Relaxed structures: SnGe

A uniaxial stress strained SnGe along [010]. Positive strain is tensile. Indices refer to the conventional cell of the ordered crystal (Imm2). On the cubic axes of the simpler crystal in which Ge and Sn aren't told apart, [010] is of the type <110>. The atoms and the rest of the lattice relaxed, so that the only stress is the imposed one.

SnGe (Imm2), relaxed in revPBE (SIESTA):
{"group": "Imm2", "cell": {"a": 4.451, "b": 4.464, "c": 19.001}, "sites": [["Ge", "2a", 0, 0, 0.2568], ["Ge", "2b", 0, 0.5, 0.4967], ["Ge", "2b", 0, 0.5, 0.83], ["Sn", "2a", 0, 0, 0.5793], ["Sn", "2a", 0, 0, 0.9134], ["Sn", "2b", 0, 0.5, 0.1738]]}

SnGe (Imm2), +1.2% uniaxial strain along [010], relaxed in r2SCAN (VASP):
{"group": "Imm2", "cell": {"a": 4.32, "b": 4.386, "c": 18.378}, "sites": [["Ge", "2a", 0, 0, 0.2569], ["Ge", "2b", 0, 0.5, 0.4967], ["Ge", "2b", 0, 0.5, 0.8303], ["Sn", "2a", 0, 0, 0.5787], ["Sn", "2a", 0, 0, 0.9128], ["Sn", "2b", 0, 0.5, 0.1746]]}

SnGe (Imm2), +1.2% uniaxial strain along [010], relaxed in PBEsol (VASP):
{"group": "Imm2", "cell": {"a": 4.303, "b": 4.376, "c": 18.337}, "sites": [["Ge", "2a", 0, 0, 0.4968], ["Ge", "2a", 0, 0, 0.8302], ["Ge", "2b", 0, 0.5, 0.257], ["Sn", "2a", 0, 0, 0.1749], ["Sn", "2b", 0, 0.5, 0.5786], ["Sn", "2b", 0, 0.5, 0.9126]]}

SnGe (Imm2), +1.2% uniaxial strain along [010], relaxed in revPBE (SIESTA):
{"group": "Imm2", "cell": {"a": 4.446, "b": 4.517, "c": 18.916}, "sites": [["Ge", "2a", 0, 0, 0.497], ["Ge", "2a", 0, 0, 0.8304], ["Ge", "2b", 0, 0.5, 0.2565], ["Sn", "2a", 0, 0, 0.1742], ["Sn", "2b", 0, 0.5, 0.5789], ["Sn", "2b", 0, 0.5, 0.913]]}

SnGe (Imm2), +2.4% uniaxial strain along [010], relaxed in r2SCAN (VASP):
{"group": "Imm2", "cell": {"a": 4.315, "b": 4.438, "c": 18.295}, "sites": [["Ge", "2a", 0, 0, 0.2566], ["Ge", "2b", 0, 0.5, 0.497], ["Ge", "2b", 0, 0.5, 0.8306], ["Sn", "2a", 0, 0, 0.5783], ["Sn", "2a", 0, 0, 0.9125], ["Sn", "2b", 0, 0.5, 0.175]]}

SnGe (Imm2), +2.4% uniaxial strain along [010], relaxed in PBEsol (VASP):
{"group": "Imm2", "cell": {"a": 4.296, "b": 4.428, "c": 18.249}, "sites": [["Ge", "2a", 0, 0, 0.2566], ["Ge", "2b", 0, 0.5, 0.4972], ["Ge", "2b", 0, 0.5, 0.8306], ["Sn", "2a", 0, 0, 0.5781], ["Sn", "2a", 0, 0, 0.9122], ["Sn", "2b", 0, 0.5, 0.1753]]}

SnGe (Imm2), +2.4% uniaxial strain along [010], relaxed in revPBE (SIESTA):
{"group": "Imm2", "cell": {"a": 4.441, "b": 4.571, "c": 18.83}, "sites": [["Ge", "2a", 0, 0, 0.2562], ["Ge", "2b", 0, 0.5, 0.4973], ["Ge", "2b", 0, 0.5, 0.8307], ["Sn", "2a", 0, 0, 0.5785], ["Sn", "2a", 0, 0, 0.9127], ["Sn", "2b", 0, 0.5, 0.1746]]}

SnGe (Imm2), +3.6% uniaxial strain along [010], relaxed in r2SCAN (VASP):
{"group": "Imm2", "cell": {"a": 4.31, "b": 4.49, "c": 18.211}, "sites": [["Ge", "2a", 0, 0, 0.2563], ["Ge", "2b", 0, 0.5, 0.4974], ["Ge", "2b", 0, 0.5, 0.8309], ["Sn", "2a", 0, 0, 0.5779], ["Sn", "2a", 0, 0, 0.9121], ["Sn", "2b", 0, 0.5, 0.1754]]}

SnGe (Imm2), +3.6% uniaxial strain along [010], relaxed in PBEsol (VASP):
{"group": "Imm2", "cell": {"a": 4.29, "b": 4.48, "c": 18.163}, "sites": [["Ge", "2a", 0, 0, 0.2563], ["Ge", "2b", 0, 0.5, 0.4975], ["Ge", "2b", 0, 0.5, 0.8309], ["Sn", "2a", 0, 0, 0.5777], ["Sn", "2a", 0, 0, 0.9118], ["Sn", "2b", 0, 0.5, 0.1758]]}

SnGe (Imm2), +3.6% uniaxial strain along [010], relaxed in revPBE (SIESTA):
{"group": "Imm2", "cell": {"a": 4.437, "b": 4.624, "c": 18.745}, "sites": [["Ge", "2a", 0, 0, 0.2559], ["Ge", "2b", 0, 0.5, 0.4976], ["Ge", "2b", 0, 0.5, 0.831], ["Sn", "2a", 0, 0, 0.5781], ["Sn", "2a", 0, 0, 0.9123], ["Sn", "2b", 0, 0.5, 0.175]]}

SnGe (Imm2), +3.6% uniaxial strain along [010], other dimensions held, relaxed in r2SCAN (VASP):
{"group": "Imm2", "cell": {"a": 4.324, "b": 4.49, "c": 18.465}, "sites": [["Ge", "2a", 0, 0, 0.2563], ["Ge", "2b", 0, 0.5, 0.4973], ["Ge", "2b", 0, 0.5, 0.8309], ["Sn", "2a", 0, 0, 0.5781], ["Sn", "2a", 0, 0, 0.9123], ["Sn", "2b", 0, 0.5, 0.1751]]}

SnGe (Imm2), +3.6% uniaxial strain along [010], other dimensions held, relaxed in PBEsol (VASP):
{"group": "Imm2", "cell": {"a": 4.31, "b": 4.48, "c": 18.426}, "sites": [["Ge", "2a", 0, 0, 0.2564], ["Ge", "2b", 0, 0.5, 0.4974], ["Ge", "2b", 0, 0.5, 0.8308], ["Sn", "2a", 0, 0, 0.5779], ["Sn", "2a", 0, 0, 0.9121], ["Sn", "2b", 0, 0.5, 0.1755]]}

SnGe (Imm2), +3.6% uniaxial strain along [010], other dimensions held, relaxed in revPBE (SIESTA):
{"group": "Imm2", "cell": {"a": 4.451, "b": 4.624, "c": 19.001}, "sites": [["Ge", "2a", 0, 0, 0.4975], ["Ge", "2a", 0, 0, 0.831], ["Ge", "2b", 0, 0.5, 0.2559], ["Sn", "2a", 0, 0, 0.1748], ["Sn", "2b", 0, 0.5, 0.5782], ["Sn", "2b", 0, 0.5, 0.9125]]}
